Relaxed structures: MgCdZn3S5

Films of MgCdZn3S5 with (11-20) faces were cut to different thicknesses. Each has the bulk's composition, and bare surfaces. Indices refer to the conventional cell of the ordered crystal (R3m). The in-plane lattice was held at the bulk's, and all atoms relaxed.

MgCdZn3S5 (R3m), relaxed in LDA (Quantum ESPRESSO):
{"group": "R3m", "cell": {"a": 3.838, "c": 47.523}, "sites": [["Cd", "3a", 0, 0, 0.7315], ["Mg", "3a", 0, 0, 0.5342], ["S", "3a", 0, 0, 0.0867], ["S", "3a", 0, 0, 0.2193], ["S", "3a", 0, 0, 0.4832], ["S", "3a", 0, 0, 0.6793], ["S", "3a", 0, 0, 0.9493], ["Zn", "3a", 0, 0, 0.1347], ["Zn", "3a", 0, 0, 0.2675], ["Zn", "3a", 0, 0, 0.9976]]}

The (11-20) surface of MgCdZn3S5 (R3m), 3.8 Å film, relaxed in LDA (Quantum ESPRESSO):
20
Lattice="15.9947 0.0006 0 -0.9212 6.5834 0 0 0 14.9225" pbc="T T F"
S 11.368 2.336 6.127
S 5.168 2.196 6.264
S 1.821 3.772 6.513
S 14.408 5.174 6.482
S 7.619 6.306 6.615
Zn 9.413 1.798 6.986
Zn 3.135 2.074 7.115
Zn -0.268 3.513 7.192
Cd 12.235 4.36 7.191
Mg 6.087 4.133 7.293
Mg 6.548 0.841 7.63
Zn 0.192 0.221 7.731
Cd 12.696 1.068 7.732
Zn 2.674 5.366 7.807
Zn 8.952 5.089 7.936
S 8.08 3.014 8.308
S 2.282 0.48 8.41
S 14.868 1.883 8.44
S 4.707 5.488 8.659
S 10.907 5.628 8.796

The (11-20) surface of MgCdZn3S5 (R3m), 5.8 Å film, relaxed in LDA (Quantum ESPRESSO):
30
Lattice="15.9947 0.0006 0 -0.9212 6.5834 0 0 0 16.8449" pbc="T T F"
S 11.506 2.488 6.193
S 5.184 1.989 6.339
S 7.848 6.542 6.449
S 1.904 3.729 6.452
S 14.551 5.476 6.452
Mg 6.428 0.038 6.716
Cd 12.278 4.698 6.767
Zn 3.05 1.876 6.939
Zn 9.448 2.039 6.888
Zn -0.256 3.652 6.945
S 2.277 0.33 8.422
Cd 12.425 1.769 8.422
S 14.939 2.101 8.422
Mg 5.867 3.018 8.422
S 8.314 3.304 8.422
Zn 2.429 4.827 8.422
S 4.717 5.154 8.422
Zn 8.613 5.636 8.422
S 10.924 5.929 8.422
Zn 15.025 6.574 8.422
Zn 3.05 1.876 9.906
Zn -0.256 3.652 9.9
Zn 9.448 2.039 9.957
Mg 6.428 0.038 10.129
Cd 12.278 4.698 10.078
S 1.904 3.729 10.393
S 14.551 5.476 10.393
S 7.848 6.542 10.396
S 5.184 1.989 10.506
S 11.506 2.488 10.652

The (11-20) surface of MgCdZn3S5 (R3m), 7.7 Å film, relaxed in LDA (Quantum ESPRESSO):
40
Lattice="15.9947 0.0006 0 -0.9212 6.5834 0 0 0 18.7674" pbc="T T F"
S 11.458 2.56 6.071
S 5.161 1.956 6.262
S 8.777 0.016 6.478
S 1.932 3.699 6.475
S 14.574 5.416 6.476
Mg 6.45 0.088 6.844
Zn 9.469 2.092 6.942
Cd 12.301 4.675 6.872
Zn 3.076 1.859 7.021
Zn -0.206 3.634 7.047
Cd 12.495 1.739 8.168
Mg 5.888 3.082 8.236
S 8.311 3.337 8.435
Zn 2.459 4.844 8.375
Zn 8.685 5.639 8.358
Zn -0.921 6.578 8.359
S 2.303 0.328 8.479
S 14.97 2.079 8.46
S 4.739 5.179 8.512
S 10.972 5.94 8.488
S 8.771 0.046 10.332
S 5.2 1.888 10.256
S 11.433 2.648 10.279
S 1.842 3.619 10.288
S 14.509 5.371 10.307
Zn 2.92 1.553 10.393
Zn 9.146 2.348 10.409
Zn -0.46 3.287 10.408
Mg 5.427 6.374 10.531
Cd 12.034 5.031 10.6
Zn 0.255 0.342 11.72
Zn 2.616 5.151 11.746
Zn 9.008 5.383 11.825
Cd 12.761 1.384 11.896
Mg 5.989 3.38 11.924
S 2.393 0.408 12.292
S 15.035 2.124 12.292
S 8.316 3.308 12.289
S 4.701 5.248 12.506
S 10.998 5.852 12.697
